Crystal record: GeWF6 (R-3)

The starting structure is a calculated one from the Alexandria database (agm005820178).

How was it computed?
PBEsol: plane-wave DFT (our DFT code), gave the structure

Computing times, on virtual CPUs of a shared AMD EPYC server
Method | k-points | One run
PBEsol (our DFT code) | 9×9×9 | 39 s on 1 CPU
r2SCAN (VASP) | 9×9×9 | not given
TM (VASP) | 9×9×9 | not given
HSE06 (VASP) | 5×5×5 | not given
One run is the wall time to compute the 8-atom cell from scratch, at fixed geometry with those k-points, plus any analysis of its bands, orbitals and charges, which differs between methods.

A machine-learned potential finds that this structure, once disturbed, distorts and gains at least 12 meV per atom. The density of states is a broadened average over interpolated bands, and can be 20% or more from the value at the Fermi level itself.

Where are the atoms?
data_GeWF6
_symmetry_space_group_name_H-M 'R-3'
_symmetry_Int_Tables_number 148
_cell_length_a 5.33
_cell_length_b 5.33
_cell_length_c 15.162
_cell_angle_alpha 90
_cell_angle_beta 90
_cell_angle_gamma 120
loop_
_atom_site_label
_atom_site_fract_x
_atom_site_fract_y
_atom_site_fract_z
F1 0.0257 0.3858 0.2436
Ge1 0 0 0
W1 0 0 0.5

What does the calculation predict?
Formation energy (eV/atom): PBEsol gives −2.095
Volume per atom (Å³): PBEsol gives 15.54
Bulk modulus (GPa): PBEsol gives 12
Density of states at E_F (states/eV per atom): PBEsol gives 1.72
Shear modulus (GPa): PBEsol gives 9
Debye temperature from elasticity (K): PBEsol gives 175
Highest phonon at Γ (cm⁻¹): PBEsol gives 558

It has no band gap in PBEsol, and the states at the Fermi level are mainly W d. The hybrid HSE06 in our DFT code has no result, as its electronic state failed the program's own checks. The machine-learned potential MACE-MPA-0 has no result, as it relaxes the parent to another structure.

What is known of its stability?
At 0 K, PBEsol finds no imaginary vibration at the zone centre.